Relaxed structures: Rb3HCl2

The outermost plane of Rb on both faces of a (11-20) film of Rb3HCl2 was replaced by K, Cs or Tl. The film has 24 atoms in its cell. They relaxed, at the in-plane lattice that an earlier step gave it.

A (11-20) film of Rb3HCl2, about 9 Å thick ({110} on the underlying cubic axes), relaxed in PBEsol (VASP):
24
Lattice="11.0689 0 0 0 7.7885 0 0 0 19.745" pbc="T T F"
Cl 2.01 1.256 6.435
Cl 9.059 6.532 6.435
Rb 0 3.894 6.456
Rb 7.119 1.426 6.682
Rb 3.95 6.363 6.682
H 5.534 3.894 7.043
Rb 0 0 8.583
H 5.534 0 8.569
Rb 3.805 2.507 8.737
Cl 9.215 2.664 8.679
Cl 1.854 5.125 8.679
Rb 7.264 5.281 8.737
Rb 7.264 1.387 11.008
Rb 3.805 6.402 11.008
Cl 1.854 1.23 11.066
Cl 9.215 6.558 11.066
Rb 0 3.894 11.162
H 5.534 3.894 11.176
H 5.534 0 12.701
Rb 3.95 2.468 13.063
Rb 7.119 5.32 13.063
Rb 0 0 13.289
Cl 9.059 2.638 13.31
Cl 2.01 5.15 13.31

A (11-20) film of Rb3HCl2, about 9 Å thick ({110} on the underlying cubic axes), with K for the outermost Rb, relaxed in PBEsol (VASP):
24
Lattice="11.0689 0 0 0 7.7885 0 0 0 19.8635" pbc="T T F"
Cl 1.926 1.368 6.523
Cl 9.142 6.42 6.523
Rb 7.169 1.402 6.713
K 0 3.894 6.713
Rb 3.9 6.387 6.713
H 5.534 3.894 7.089
Rb 0 0 8.65
H 5.534 0 8.576
Cl 9.212 2.655 8.742
Cl 1.857 5.133 8.742
Rb 3.814 2.516 8.785
Rb 7.255 5.272 8.785
Cl 1.857 1.239 11.121
Rb 7.255 1.378 11.078
Rb 3.814 6.411 11.078
Cl 9.212 6.55 11.121
Rb 0 3.894 11.214
H 5.534 3.894 11.287
H 5.534 0 12.774
K 0 0 13.151
Rb 3.9 2.493 13.151
Rb 7.169 5.296 13.151
Cl 9.142 2.526 13.341
Cl 1.926 5.262 13.341

A (11-20) film of Rb3HCl2, about 9 Å thick ({110} on the underlying cubic axes), with Cs for the outermost Rb, relaxed in PBEsol (VASP):
24
Lattice="11.0689 0 0 0 7.7885 0 0 0 19.8635" pbc="T T F"
Cs 0 3.894 6.283
Cl 2.084 1.149 6.471
Cl 8.985 6.64 6.471
Rb 7.069 1.463 6.769
Rb 3.999 6.326 6.769
H 5.534 3.894 7.123
Rb 0 0 8.636
H 5.534 0 8.671
Cl 9.222 2.68 8.735
Cl 1.847 5.109 8.735
Rb 3.792 2.49 8.806
Rb 7.277 5.298 8.806
Cl 1.847 1.214 11.128
Rb 7.277 1.404 11.057
Rb 3.792 6.385 11.057
Cl 9.222 6.574 11.128
Rb 0 3.894 11.228
H 5.534 3.894 11.193
H 5.534 0 12.741
Rb 3.999 2.431 13.095
Rb 7.069 5.357 13.095
Cl 8.985 2.746 13.393
Cl 2.084 5.043 13.393
Cs 0 0 13.58

A (11-20) film of Rb3HCl2, about 9 Å thick ({110} on the underlying cubic axes), with Tl for the outermost Rb, relaxed in PBEsol (VASP):
24
Lattice="11.0689 0 0 0 7.7885 0 0 0 19.8635" pbc="T T F"
Cl 1.986 1.326 6.585
Tl 0 3.894 6.643
Cl 9.083 6.463 6.585
Rb 7.181 1.458 6.687
Rb 3.888 6.33 6.687
H 5.534 3.894 7.186
Rb 0 0 8.623
H 5.534 0 8.578
Cl 9.303 2.733 8.688
Cl 1.766 5.055 8.688
Rb 3.814 2.493 8.833
Rb 7.255 5.296 8.833
Rb 7.255 1.402 11.03
Rb 3.814 6.387 11.03
Cl 1.766 1.161 11.175
Rb 0 3.894 11.24
Cl 9.303 6.627 11.175
H 5.534 3.894 11.286
H 5.534 0 12.678
Tl 0 0 13.221
Rb 3.888 2.436 13.176
Rb 7.181 5.353 13.176
Cl 9.083 2.569 13.279
Cl 1.986 5.22 13.279
